Relaxed structures from a DFT study of P on O's site in HfZrO4 (Cmmm)

They can include metastable forms and reference structures, such as a clean host or a free molecule. Learned potentials proposed many of the starting structures, and made any amorphous part.

A periodic cell (Hf12O47PZr12, charge -1), relaxed in r2SCAN:
72
Lattice="6.855 -6.8707 0 -6.855 -6.8707 0 0 0 -9.7154" pbc="T T T"
O 2.067 -6.871 -9.714
P -4.8 -6.105 -9.712
Zr -0.057 -10.319 -8.092
O -3.404 -8.996 -8.1
O 3.379 -9.022 -8.141
O -0.024 -8.18 -8.055
Zr 3.384 -6.938 -8.071
O -0.013 -5.553 -8.098
O 3.409 -4.775 -8.085
Zr -0.075 -3.449 -8.095
O -0.047 -1.318 -8.111
O -0.259 -12.389 -8.034
Zr -3.225 -6.916 -8.042
O -3.069 -4.737 -7.936
O 1.354 -10.351 -6.519
Hf 3.457 -10.266 -6.477
O -4.761 -6.858 -6.509
O 2.088 -6.863 -6.462
O 4.765 -6.93 -6.476
Hf -6.828 -6.848 -6.495
Hf 0.024 -6.848 -6.452
O 1.353 -3.425 -6.526
Hf 3.424 -3.433 -6.476
O -1.351 -10.245 -6.428
O -1.308 -3.326 -6.411
O -2.024 -6.866 -6.336
O -0.004 -12.407 -4.858
Zr 0.05 -10.29 -4.858
O -3.506 -8.981 -4.857
O 3.409 -8.948 -4.857
O 0.094 -8.189 -4.858
Zr 3.473 -6.861 -4.857
Zr -3.5 -6.829 -4.857
O 0.063 -5.507 -4.856
O 3.428 -4.754 -4.857
O -3.455 -4.729 -4.856
Zr 0.076 -3.383 -4.857
O 0.057 -1.284 -4.858
O -2.025 -6.873 -3.377
O -1.351 -10.246 -3.286
O 2.087 -6.864 -3.253
Hf 0.023 -6.85 -3.262
O -1.307 -3.326 -3.302
Hf -3.43 -10.302 -3.238
O 1.354 -10.349 -3.196
Hf 3.457 -10.263 -3.238
O -4.762 -6.856 -3.204
O 4.764 -6.928 -3.237
Hf -6.829 -6.849 -3.223
O 1.353 -3.425 -3.188
O -3.07 -4.738 -1.78
O -0.255 -12.391 -1.68
O -0.022 -8.181 -1.658
Zr -3.228 -6.911 -1.669
Zr -0.055 -10.319 -1.622
O -3.404 -8.995 -1.614
O 3.379 -9.022 -1.572
Zr 3.382 -6.939 -1.643
O -0.015 -5.554 -1.616
O 3.408 -4.774 -1.63
Zr -0.073 -3.45 -1.619
O -0.049 -1.318 -1.605
O -1.387 -10.278 0
O 1.286 -10.184 0
O -1.994 -6.977 0.001
Hf 0.046 -6.918 0.001
Hf 6.632 -6.929 -0.002
O 4.647 -6.832 0
Hf -3.505 -3.707 0.001
Hf 3.378 -3.488 0
O -1.379 -3.425 0
O 1.308 -3.422 0.001

A periodic cell (Hf12O47PZr12, charge +1), relaxed in r2SCAN:
72
Lattice="6.855 -6.8707 0 -6.855 -6.8707 0 0 0 -9.7154" pbc="T T T"
O 1.491 -11.041 -9.705
Hf -3.416 -10.276 -9.714
Hf -0.004 -6.95 -9.713
O 2.024 -6.798 -9.712
P -4.98 -5.867 -9.706
O 1.377 -3.465 -9.714
O 3.33 -8.968 -8.163
O -3.449 -8.92 -8.115
O 0.053 -8.251 -8.097
Zr 3.335 -6.831 -8.069
O -0.044 -5.584 -8.093
O 3.45 -4.711 -8.082
Zr 0.052 -3.494 -8.073
O 0.031 -1.352 -8.111
O -0.309 -12.439 -8.043
Zr -0.1 -10.4 -8.026
Zr -3.267 -6.809 -8.021
O -3.117 -4.681 -8.006
O 1.361 -10.382 -6.522
Hf -3.432 -10.247 -6.463
Hf 3.463 -10.231 -6.478
Hf 0.018 -6.896 -6.454
O 4.742 -6.944 -6.496
O -4.776 -6.812 -6.495
O 1.369 -3.445 -6.477
O -1.306 -3.341 -6.466
Hf -0.001 -0.018 -6.49
O -1.333 -10.263 -6.439
O -2.049 -6.848 -6.381
O 2.07 -6.828 -6.445
O -0.036 -12.432 -4.859
Zr 0.097 -10.329 -4.86
O -3.46 -8.934 -4.856
O 3.397 -8.932 -4.857
O 0.058 -8.227 -4.857
Zr -3.507 -6.795 -4.858
Zr 3.485 -6.823 -4.855
O 0.019 -5.552 -4.857
O -3.421 -4.69 -4.856
O 3.46 -4.711 -4.857
Zr -0.001 -3.432 -4.859
O 0.028 -1.32 -4.859
O -1.333 -10.265 -3.272
Hf -3.434 -10.246 -3.251
Hf 0.012 -6.898 -3.261
O -2.053 -6.849 -3.327
O 2.067 -6.828 -3.272
O 1.36 -10.382 -3.194
Hf 3.463 -10.229 -3.235
O 4.74 -6.941 -3.214
O -4.777 -6.812 -3.217
O 1.368 -3.444 -3.24
O -1.305 -3.342 -3.248
Hf -0.006 -0.018 -3.235
O -0.298 -12.442 -1.67
Zr -0.099 -10.399 -1.692
Zr -3.277 -6.808 -1.689
O -3.119 -4.684 -1.71
O 3.323 -8.968 -1.551
O -3.451 -8.922 -1.599
O 0.057 -8.251 -1.616
Zr 3.322 -6.831 -1.642
O -0.038 -5.586 -1.621
O 3.445 -4.711 -1.632
Zr 0.053 -3.497 -1.641
O 0.034 -1.354 -1.61
O -1.302 -10.237 -0.002
O -2.072 -6.963 0
Hf 6.551 -7.039 -0.007
O 4.604 -6.852 -0.003
Hf -3.259 -3.458 -0.001
O -1.267 -3.346 -0.001

A periodic cell (Hf12O47PZr12, charge +3), relaxed in r2SCAN:
72
Lattice="6.855 -6.8707 0 -6.855 -6.8707 0 0 0 -9.7154" pbc="T T T"
O 1.28 -10.273 -9.673
Hf 3.381 -10.307 -9.651
O 2.163 -6.862 -9.684
O 4.803 -6.92 -9.707
O 1.261 -3.567 -9.673
Hf 3.297 -3.636 -9.669
Hf 0.163 -6.664 -9.618
O -1.914 -6.975 -9.543
O -3.553 -8.983 -8.152
O 0.135 -1.234 -8.159
O -0.001 -12.349 -8.146
Zr -0.099 -10.187 -8.089
O 3.381 -9.034 -8.066
O 0.095 -8.124 -8.081
O -3.493 -4.846 -8.116
Zr -0.077 -3.349 -8.069
Zr 3.496 -6.926 -8.046
O -0.005 -5.477 -8
O 3.464 -4.8 -8.014
Zr -3.238 -6.924 -7.942
Hf 0.081 -13.645 -6.501
Hf 3.325 -10.381 -6.458
O 1.246 -10.295 -6.464
O -1.431 -10.158 -6.474
O 2.139 -6.88 -6.468
O 4.849 -6.945 -6.475
O -1.429 -3.393 -6.476
O 1.277 -3.385 -6.465
Hf 3.334 -3.39 -6.457
O -4.706 -6.855 -6.432
O -2.057 -6.945 -6.369
Hf 0.088 -6.862 -6.444
O 3.374 -9.034 -4.859
Zr 3.49 -6.925 -4.883
O 0.013 -5.484 -4.894
O 3.464 -4.802 -4.907
Zr -0.09 -3.367 -4.864
O 0.082 -1.256 -4.852
O -0.057 -12.353 -4.847
Zr -0.117 -10.204 -4.849
O -3.556 -9.007 -4.768
O 0.1 -8.134 -4.823
O -3.454 -4.809 -4.829
Zr -3.443 -6.919 -4.731
O 1.279 -10.279 -3.27
Hf 3.375 -10.318 -3.275
O -1.947 -6.98 -3.296
Hf 6.781 -6.835 -3.272
Hf 0.138 -6.696 -3.287
Hf 3.299 -3.629 -3.252
O 1.258 -3.537 -3.256
O 4.774 -6.951 -3.235
O 2.15 -6.856 -3.243
O -1.415 -3.421 -3.207
O -1.471 -10.018 -3.096
O -4.809 -6.643 -3.026
O -0.179 -12.346 -1.649
Zr 0.084 -10.328 -1.616
O -3.749 -9.214 -1.598
O 3.373 -9.067 -1.605
O -0.044 -8.083 -1.589
Zr -2.19 -8.014 -1.554
Zr 3.451 -6.974 -1.617
O -0.005 -5.5 -1.6
O 3.439 -4.883 -1.602
O -3.717 -4.826 -1.581
Zr -0.043 -3.375 -1.609
O 0.035 -1.275 -1.612
P -4.237 -6.396 -1.473
O -1.473 -10.009 -0.118
Hf 6.788 -6.803 -0.034
O -1.414 -3.421 0.001

A periodic cell (Hf12O47PZr12, atomic moments summing to 0.6 μB), relaxed in r2SCAN:
72
Lattice="6.855 -6.8707 0 -6.855 -6.8707 0 0 0 -9.7154" pbc="T T T"
O 1.347 -10.424 -9.714
Hf 0.035 -6.934 -9.714
O 2.046 -6.843 -9.714
P -4.863 -6.23 -9.709
O -0.247 -12.418 -8.06
Zr -0.051 -10.355 -8.084
O -3.415 -8.958 -8.104
O 3.382 -8.981 -8.139
O 0.007 -8.206 -8.069
Zr 3.352 -6.879 -8.062
O -0.035 -5.57 -8.095
O 3.414 -4.742 -8.084
Zr -0.021 -3.471 -8.087
O -0.047 -1.34 -8.102
Zr -3.181 -6.889 -8.011
O -3.161 -4.719 -8.002
O 1.355 -10.354 -6.512
Hf -3.427 -10.282 -6.469
Hf 3.45 -10.257 -6.478
Hf -6.828 -6.86 -6.497
O 4.763 -6.912 -6.491
O -4.755 -6.846 -6.513
O 1.356 -3.426 -6.506
O -1.347 -10.262 -6.442
Hf 0.035 -6.867 -6.447
O 2.086 -6.845 -6.443
O -1.318 -3.368 -6.439
O -2.024 -6.849 -6.33
O -0.004 -12.422 -4.858
Zr 0.046 -10.306 -4.858
O -3.482 -8.958 -4.857
O 3.416 -8.942 -4.859
O 0.079 -8.205 -4.857
Zr -3.523 -6.816 -4.856
Zr 3.502 -6.843 -4.858
O 0.058 -5.525 -4.856
O -3.449 -4.713 -4.856
O 3.441 -4.733 -4.856
Zr 0.04 -3.404 -4.858
O 0.037 -1.298 -4.859
O -2.025 -6.853 -3.378
O -1.345 -10.261 -3.271
Hf 0.033 -6.87 -3.266
O 2.086 -6.845 -3.272
O -1.317 -3.363 -3.276
O 1.355 -10.355 -3.203
Hf -3.427 -10.278 -3.244
Hf 3.45 -10.254 -3.239
Hf -6.831 -6.861 -3.222
O 4.761 -6.914 -3.223
O -4.758 -6.844 -3.199
O 1.356 -3.426 -3.209
O -0.248 -12.421 -1.657
Zr -3.189 -6.88 -1.7
Zr 3.348 -6.878 -1.651
O -3.151 -4.716 -1.717
Zr -0.049 -10.357 -1.629
O -3.416 -8.956 -1.609
O 3.379 -8.98 -1.575
O 0.012 -8.207 -1.644
O -0.034 -5.57 -1.619
O 3.413 -4.741 -1.631
Zr -0.022 -3.473 -1.628
O -0.044 -1.34 -1.613
O -1.363 -10.255 0
O -2.014 -6.967 0
Hf 6.541 -7.003 -0.002
O 4.597 -6.807 0
Hf -3.411 -3.546 -0.001
Hf 3.406 -3.453 0.001
O -1.337 -3.385 0.001
O 1.335 -3.435 0

A periodic cell (Hf12O47PZr12, charge +2, atomic moments summing to 0.6 μB), relaxed in r2SCAN:
72
Lattice="6.855 -6.8707 0 -6.855 -6.8707 0 0 0 -9.7154" pbc="T T T"
O 1.267 -10.289 -9.673
O 2.198 -6.864 -9.688
O 4.878 -6.919 -9.695
Hf 3.299 -3.641 -9.666
O 1.26 -3.548 -9.665
Hf 3.37 -10.31 -9.649
Hf 0.195 -6.689 -9.62
O -1.908 -6.954 -9.546
O -0.042 -12.332 -8.12
Zr -0.115 -10.201 -8.085
O -3.542 -9.009 -8.15
O 3.387 -9.028 -8.071
O 0.095 -8.132 -8.085
Zr 3.567 -6.923 -8.062
O -3.476 -4.812 -8.098
Zr -0.095 -3.344 -8.066
O 0.054 -1.263 -8.122
Zr -3.327 -6.919 -8.037
O 0.011 -5.484 -8.014
O 3.47 -4.801 -8.012
Hf 0.078 -13.654 -6.503
Hf 3.324 -10.374 -6.46
O 1.242 -10.292 -6.465
O -1.434 -10.156 -6.462
Hf 0.06 -6.861 -6.453
O 2.133 -6.885 -6.491
O -1.433 -3.401 -6.458
O 1.272 -3.389 -6.462
Hf 3.33 -3.383 -6.458
O -4.739 -6.862 -6.402
O -2.071 -6.929 -6.394
O 4.837 -6.946 -6.439
Zr 3.439 -6.926 -4.88
O 0.024 -5.49 -4.883
O 3.443 -4.801 -4.905
Zr -0.087 -3.368 -4.858
O -0.071 -12.347 -4.846
Zr -0.114 -10.208 -4.845
O -3.55 -9.014 -4.768
O 3.358 -9.034 -4.846
O 0.103 -8.133 -4.822
Zr -3.404 -6.914 -4.797
O -3.447 -4.794 -4.833
O 0.063 -1.266 -4.841
O 1.272 -10.278 -3.26
Hf 3.367 -10.322 -3.269
O -1.947 -6.958 -3.279
O 4.781 -6.954 -3.262
Hf 6.793 -6.828 -3.273
Hf 0.153 -6.709 -3.271
Hf 3.302 -3.627 -3.251
O 2.16 -6.859 -3.203
O 1.259 -3.537 -3.25
O -1.42 -3.435 -3.202
O -1.474 -10.026 -3.113
O -4.8 -6.629 -3.113
O -0.225 -12.332 -1.654
Zr 0.05 -10.331 -1.613
O -3.742 -9.212 -1.598
O 3.387 -9.069 -1.602
O -0.053 -8.088 -1.585
Zr 3.551 -6.97 -1.587
O 0.012 -5.5 -1.591
O 3.448 -4.881 -1.603
O -3.753 -4.834 -1.577
Zr -0.046 -3.375 -1.602
O 0.046 -1.282 -1.611
Zr -2.204 -7.982 -1.55
P -4.325 -6.392 -1.501
O -1.483 -10.006 -0.111
Hf -6.71 -6.79 -0.027
O -1.422 -3.446 -0.006

A periodic cell (Hf12O47PZr12, charge +5), relaxed in r2SCAN:
72
Lattice="6.855 -6.8707 0 -6.855 -6.8707 0 0 0 -9.7154" pbc="T T T"
O 1.425 -10.669 -9.661
O -1.342 -10.362 -9.704
O -2.117 -6.84 -9.703
P -5.123 -5.281 -9.095
O 0.375 -12.359 -8.227
O -3.798 -4.911 -8.242
O -3.37 -9.04 -8.095
O 3.393 -9.019 -8.123
O -0.106 -8.148 -8.091
Zr 3.373 -6.86 -8.081
O -0.011 -5.56 -8.089
O 3.423 -4.784 -8.101
Zr 0.042 -3.476 -8.09
O 0.085 -1.311 -8.149
Zr -0.234 -10.125 -7.992
Zr -3.078 -7.09 -7.929
O 1.288 -10.275 -6.551
O -4.683 -6.934 -6.585
O 4.859 -6.854 -6.558
O -1.41 -3.484 -6.543
O 1.306 -3.459 -6.463
O -1.392 -10.372 -6.423
Hf 3.367 -10.216 -6.431
O 2.14 -6.89 -6.449
Hf 0.109 -6.822 -6.413
Hf 3.348 -3.519 -6.428
Hf 0.073 -0.124 -6.437
O -2.001 -6.855 -6.341
O 0.096 -12.468 -4.904
Zr 0.063 -10.341 -4.851
O -3.462 -8.979 -4.886
O 3.42 -8.994 -4.867
O 0.045 -8.236 -4.884
Zr 3.567 -6.85 -4.865
O -3.501 -4.754 -4.903
Zr -0.098 -3.489 -4.863
O 0.04 -1.341 -4.864
Zr -3.539 -6.871 -4.849
O 0.028 -5.571 -4.819
O 3.426 -4.77 -4.824
O -1.36 -10.331 -3.263
Hf -3.47 -10.245 -3.259
Hf 0.063 -6.968 -3.266
O -2.056 -6.89 -3.295
O 2.109 -6.89 -3.311
Hf -6.825 -6.847 -3.25
Hf -3.451 -3.49 -3.259
O 1.33 -3.454 -3.291
O 1.319 -10.373 -3.195
O 4.811 -6.863 -3.211
O -4.736 -6.829 -3.166
O -1.373 -3.466 -3.224
Zr -0.131 -10.351 -1.687
O 3.382 -8.945 -1.695
Zr -3.229 -6.842 -1.731
Zr 3.333 -6.797 -1.691
O -0.019 -5.606 -1.656
Zr 0.072 -3.529 -1.681
O 0.064 -1.383 -1.673
O -3.456 -8.933 -1.573
O 0.015 -8.254 -1.572
O -3.395 -4.734 -1.556
O 3.427 -4.736 -1.649
O -0.015 -12.489 -1.543
Hf 3.619 -10.076 -0.123
Hf 6.602 -7.113 -0.122
O 4.692 -6.98 -0.028
O 2.061 -6.876 -0.008
Hf 0.021 -6.836 -0.022
O 1.353 -3.489 -0.012
Hf 3.401 -3.481 -0.025
O -1.292 -3.376 -0.019

A periodic cell (Hf12O47PZr12, charge +4, atomic moments summing to 0.6 μB), relaxed in r2SCAN:
72
Lattice="6.855 -6.8707 0 -6.855 -6.8707 0 0 0 -9.7154" pbc="T T T"
O 1.3 -10.279 -9.67
O 2.141 -6.85 -9.674
O 1.265 -3.576 -9.672
Hf 3.295 -3.635 -9.678
Hf 3.399 -10.271 -9.641
O -1.945 -6.969 -9.615
Hf 0.147 -6.649 -9.618
O -0.009 -12.355 -8.163
O -3.544 -8.978 -8.164
Zr -0.091 -10.19 -8.093
O 3.384 -9.029 -8.063
O 0.071 -8.119 -8.094
O -3.488 -4.849 -8.144
Zr -0.072 -3.35 -8.066
O 0.128 -1.238 -8.145
Zr -3.228 -6.928 -7.959
Zr 3.466 -6.914 -8.033
O -0.027 -5.481 -7.999
O 3.473 -4.794 -8.024
Hf 0.089 -13.633 -6.497
Hf 3.33 -10.399 -6.472
O 1.245 -10.301 -6.47
O -1.422 -10.162 -6.484
O 2.137 -6.872 -6.455
O 4.852 -6.931 -6.491
O -1.43 -3.4 -6.482
O 1.285 -3.39 -6.469
Hf 3.342 -3.385 -6.463
O -2.052 -6.946 -6.383
Hf 0.093 -6.871 -6.445
O -4.69 -6.844 -6.445
Zr -0.118 -10.207 -4.854
O 3.386 -9.02 -4.892
Zr 3.518 -6.904 -4.893
O -0.012 -5.485 -4.9
O 3.483 -4.793 -4.91
Zr -0.085 -3.369 -4.876
O 0.083 -1.252 -4.855
O -0.068 -12.359 -4.832
O -3.54 -9 -4.773
O 0.074 -8.137 -4.822
Zr -3.403 -6.919 -4.766
O -3.435 -4.804 -4.827
O 1.297 -10.291 -3.287
Hf 3.394 -10.264 -3.315
O 2.141 -6.852 -3.272
Hf 6.759 -6.856 -3.273
Hf 0.13 -6.69 -3.3
Hf 3.3 -3.623 -3.258
O 1.265 -3.542 -3.268
O -1.967 -6.989 -3.245
O 4.768 -6.952 -3.211
O -1.407 -3.4 -3.208
O -1.46 -10.009 -3.064
O -4.785 -6.637 -3.044
O -0.078 -12.374 -1.62
Zr 0.132 -10.343 -1.621
O -3.745 -9.194 -1.606
O 3.35 -9.065 -1.613
Zr -2.11 -8.107 -1.559
O -0.01 -8.103 -1.596
Zr 3.383 -6.966 -1.626
P -4.268 -6.325 -1.554
O 0.004 -5.502 -1.61
O 3.437 -4.881 -1.609
O -3.703 -4.838 -1.612
Zr -0.027 -3.378 -1.617
O 0.073 -1.272 -1.603
O -1.466 -9.991 -0.159
O 4.757 -6.946 -0.001
Hf 6.69 -6.839 -0.01
O -1.404 -3.41 -0.011

A periodic cell (Hf12O47PZr12, charge -1), relaxed in r2SCAN:
72
Lattice="6.855 -6.8707 0 -6.855 -6.8707 0 0 0 -9.7154" pbc="T T T"
O -4.759 -6.89 -9.714
O 2.13 -6.83 -9.671
O -1.323 -3.421 -9.712
P -0.739 -12.345 -8.097
Zr 0.116 -10.083 -8.096
O 3.427 -8.954 -8.099
O -3.446 -8.936 -8.099
O -0.065 -8.076 -8.099
Zr -3.367 -6.822 -8.098
Zr 3.724 -6.783 -8.098
O 0.031 -5.527 -8.099
O -3.432 -4.724 -8.098
O 3.316 -4.693 -8.098
Zr 0.067 -3.478 -8.098
O 0.124 -1.396 -8.1
O 1.368 -10.253 -6.471
Hf -3.4 -10.245 -6.477
Hf 3.459 -10.24 -6.479
O -4.759 -6.892 -6.484
O -2.057 -6.841 -6.466
Hf 0.07 -6.836 -6.458
O 2.131 -6.828 -6.527
O -1.323 -3.42 -6.486
O -1.358 -10.047 -6.417
O 1.349 -3.409 -6.438
Hf 0.043 -0.197 -6.417
O 4.772 -7.241 -6.314
O -0.004 -12.448 -4.885
Zr -0.023 -10.349 -4.879
O 0.068 -8.189 -4.863
Zr -3.423 -6.863 -4.86
Zr 3.392 -6.896 -4.865
O -3.423 -4.766 -4.903
O 3.488 -4.76 -4.9
O -3.48 -8.974 -4.816
O 3.356 -9.019 -4.802
O 0.004 -5.56 -4.846
Zr -0.009 -3.471 -4.84
O 0.024 -1.388 -4.734
Hf -0.028 -13.7 -3.243
O 1.316 -10.365 -3.24
O -1.349 -10.298 -3.24
O -2.075 -6.88 -3.241
Hf 0.001 -6.927 -3.241
O 2.062 -6.863 -3.241
O -4.767 -6.795 -3.242
O 4.759 -6.843 -3.241
Hf -3.469 -3.492 -3.241
O -1.371 -3.498 -3.241
O 1.354 -3.538 -3.241
Hf 3.421 -3.473 -3.242
O -3.48 -8.974 -1.666
O 3.355 -9.018 -1.679
O 0.027 -1.388 -1.749
O -0.005 -12.45 -1.599
Zr -0.024 -10.348 -1.601
O 0.066 -8.189 -1.618
Zr -3.425 -6.863 -1.623
Zr 3.391 -6.894 -1.617
O 0.006 -5.561 -1.636
O -3.424 -4.765 -1.579
O 3.487 -4.759 -1.582
Zr -0.009 -3.47 -1.643
O 4.772 -7.24 -0.168
O -1.359 -10.05 -0.064
Hf 0.041 -0.193 -0.066
O 1.367 -10.254 -0.01
Hf -3.401 -10.245 -0.005
Hf 3.459 -10.239 -0.003
O -2.058 -6.841 -0.016
Hf 0.07 -6.835 -0.024
O 1.349 -3.412 -0.044

A periodic cell (Hf12O47PZr12, charge +1), relaxed in r2SCAN:
72
Lattice="6.855 -6.8707 0 -6.855 -6.8707 0 0 0 -9.7154" pbc="T T T"
O -4.855 -6.835 -9.697
O 1.418 -3.501 -9.714
O -1.301 -3.395 -9.712
O 2.058 -6.781 -9.647
P -0.98 -12.16 -8.103
Zr 0.218 -9.987 -8.091
O 3.339 -9.062 -8.095
O -3.5 -9.038 -8.095
O -0.061 -8.031 -8.095
Zr 3.454 -7.049 -8.093
Zr -3.468 -6.884 -8.098
O -0.061 -5.487 -8.099
O 4.169 -4.892 -8.105
O -3.4 -4.789 -8.097
Zr 0.094 -3.429 -8.095
O 0.076 -1.311 -8.096
O 1.396 -10.343 -6.463
O -2.139 -6.877 -6.465
O -4.855 -6.833 -6.497
Hf -0.051 -6.778 -6.451
O 2.056 -6.777 -6.548
O 1.42 -3.504 -6.479
O -1.301 -3.397 -6.48
Hf -3.318 -10.211 -6.403
O -1.305 -9.995 -6.421
O 4.691 -7.184 -6.38
Hf -3.358 -3.488 -6.448
Hf -0.083 -0.144 -6.393
O -0.07 -12.43 -4.866
Zr 0.012 -10.315 -4.861
O 0.065 -8.161 -4.88
Zr 3.338 -6.902 -4.859
O -3.405 -4.781 -4.852
O 3.514 -4.768 -4.895
O -3.466 -8.989 -4.828
O 3.358 -9.02 -4.849
Zr -3.497 -6.857 -4.848
O -0.054 -5.537 -4.827
Zr 0.032 -3.462 -4.841
O -0.015 -1.362 -4.779
O -1.331 -10.269 -3.237
O 1.348 -10.33 -3.235
Hf 3.427 -10.299 -3.238
O -2.137 -6.911 -3.24
Hf -0.057 -6.929 -3.24
O 4.7 -6.88 -3.241
O -4.831 -6.835 -3.239
O 2.023 -6.845 -3.239
Hf 6.772 -6.825 -3.24
O 1.383 -3.504 -3.238
Hf 3.454 -3.508 -3.238
O -1.333 -3.449 -3.239
O -3.468 -8.99 -1.651
O -0.018 -1.363 -1.703
O -0.07 -12.432 -1.615
Zr 0.009 -10.319 -1.605
O 3.36 -9.02 -1.629
O 0.061 -8.162 -1.6
Zr -3.493 -6.859 -1.631
Zr 3.341 -6.901 -1.621
O -0.054 -5.539 -1.65
O -3.403 -4.781 -1.624
O 3.515 -4.768 -1.582
Zr 0.029 -3.466 -1.638
Hf -3.32 -10.212 -0.072
O -1.31 -9.99 -0.055
O 4.69 -7.187 -0.097
Hf -0.081 -0.15 -0.086
O 1.395 -10.34 -0.009
O -2.139 -6.88 -0.013
Hf -0.048 -6.786 -0.028
Hf -3.361 -3.488 -0.029

A periodic cell (Hf12O47PZr12, charge +3), relaxed in r2SCAN:
72
Lattice="6.855 -6.8707 0 -6.855 -6.8707 0 0 0 -9.7154" pbc="T T T"
Hf -3.452 -10.27 -9.698
O -1.328 -10.319 -9.688
O -2.12 -6.878 -9.702
O 2.011 -6.798 -9.711
Hf -3.255 -3.356 -9.713
O 1.341 -3.421 -9.707
O 1.383 -10.87 -9.478
P 1.304 -12.367 -8.753
O -3.402 -8.934 -8.098
O 3.301 -8.944 -8.119
O 0 -8.113 -8.079
Zr 3.32 -6.811 -8.076
O -0.036 -5.512 -8.091
O -3.086 -4.666 -8.102
O 3.403 -4.715 -8.078
Zr 0.014 -3.449 -8.07
O 0.025 -1.27 -8.112
Zr -0.194 -10.027 -8.015
Zr -3.388 -6.781 -8.007
O 1.305 -10.378 -6.573
O -1.366 -10.332 -6.456
Hf 3.433 -10.248 -6.481
O 4.796 -6.857 -6.534
O 1.312 -3.405 -6.453
Hf 3.369 -3.382 -6.452
O -1.339 -3.317 -6.464
O -4.78 -7.015 -6.383
O -2.079 -6.836 -6.44
Hf -0.002 -6.785 -6.417
O 2.057 -6.826 -6.441
Hf 0 -0.21 -6.355
O -0.007 -12.457 -4.937
Zr 0.074 -10.352 -4.871
O 0.001 -8.238 -4.894
Zr 3.482 -6.838 -4.861
O -3.445 -4.729 -4.88
O 3.424 -4.736 -4.864
O -3.397 -8.969 -4.825
O 3.391 -8.966 -4.847
Zr -3.446 -6.851 -4.827
O -0.049 -5.576 -4.793
Zr -0.066 -3.497 -4.828
O -0.046 -1.36 -4.793
O 2.051 -6.865 -3.283
O 1.35 -3.471 -3.275
Hf -0.006 -13.674 -3.249
O -1.329 -10.355 -3.243
O 1.317 -10.398 -3.202
Hf 3.425 -10.301 -3.228
Hf 0.002 -6.999 -3.234
O -2.076 -6.91 -3.204
O -4.783 -6.785 -3.216
O 4.746 -6.846 -3.211
O -1.364 -3.464 -3.208
Hf 3.407 -3.424 -3.246
O 0.03 -1.406 -1.803
Zr -0.103 -10.407 -1.668
Zr -3.378 -6.847 -1.654
Zr 3.303 -6.827 -1.65
O -0.037 -5.595 -1.651
Zr 0.078 -3.522 -1.668
O -0.132 -12.5 -1.577
O -3.463 -8.952 -1.602
O 3.311 -8.968 -1.606
O -3.378 -4.731 -1.567
O 3.415 -4.729 -1.603
O 0.039 -8.275 -1.547
Hf -0.285 -0.347 -0.175
O -4.958 -6.705 -0.053
O 4.655 -6.911 -0.001
Hf -0.052 -6.817 -0.023
O -1.268 -3.188 -0.042

A periodic cell (Hf12O47PZr12, atomic moments summing to 0.6 μB), relaxed in r2SCAN:
72
Lattice="6.855 -6.8707 0 -6.855 -6.8707 0 0 0 -9.7154" pbc="T T T"
O -4.811 -6.875 -9.706
O 2.084 -6.827 -9.661
O -1.318 -3.401 -9.713
P -0.673 -12.28 -8.096
Zr 0.183 -9.988 -8.093
O -3.481 -8.959 -8.096
O 3.372 -8.99 -8.096
O -0.096 -8.031 -8.097
Zr 3.592 -6.879 -8.096
Zr -3.412 -6.842 -8.097
O -0.009 -5.504 -8.097
O -3.432 -4.741 -8.096
O 3.551 -4.749 -8.096
Zr 0.069 -3.46 -8.096
O 0.091 -1.364 -8.097
O 1.376 -10.27 -6.46
Hf -3.376 -10.249 -6.465
O -4.81 -6.876 -6.487
O -2.099 -6.843 -6.465
O 2.085 -6.826 -6.532
Hf -3.385 -3.413 -6.464
O -1.318 -3.401 -6.481
O 1.366 -3.445 -6.453
O -1.335 -10.057 -6.446
O 4.734 -7.193 -6.354
Hf 0.009 -6.797 -6.447
Hf -0.005 -0.217 -6.381
O -0.039 -12.449 -4.885
Zr -0.024 -10.341 -4.873
O 0.041 -8.184 -4.877
Zr -3.459 -6.864 -4.854
Zr 3.361 -6.894 -4.859
O -3.427 -4.77 -4.884
O 3.484 -4.764 -4.893
O -3.472 -8.981 -4.826
O 3.361 -9.014 -4.819
O -0.025 -5.554 -4.827
Zr -0.001 -3.478 -4.834
O 0 -1.386 -4.731
O 1.316 -10.352 -3.238
O -1.348 -10.293 -3.238
Hf 3.392 -10.34 -3.239
O -2.11 -6.893 -3.238
Hf -0.036 -6.944 -3.239
O 2.035 -6.869 -3.238
O 4.727 -6.852 -3.239
O -4.802 -6.808 -3.24
Hf 6.797 -6.813 -3.24
O -1.365 -3.485 -3.239
O 1.359 -3.522 -3.239
Hf 3.426 -3.475 -3.239
O -3.473 -8.98 -1.652
O 3.359 -9.014 -1.659
O -0.023 -5.555 -1.652
O 0.002 -1.385 -1.746
O -0.041 -12.45 -1.593
Zr -0.025 -10.341 -1.602
O 0.04 -8.184 -1.601
Zr -3.462 -6.864 -1.624
Zr 3.361 -6.893 -1.618
O -3.427 -4.769 -1.593
O 3.484 -4.763 -1.584
Zr -0.001 -3.479 -1.645
O 4.734 -7.195 -0.123
Hf -0.008 -0.216 -0.097
O 1.374 -10.271 -0.016
Hf -3.376 -10.249 -0.013
O -1.338 -10.056 -0.033
O -2.1 -6.843 -0.014
Hf 0.009 -6.798 -0.031
Hf -3.386 -3.412 -0.013
O 1.366 -3.445 -0.025
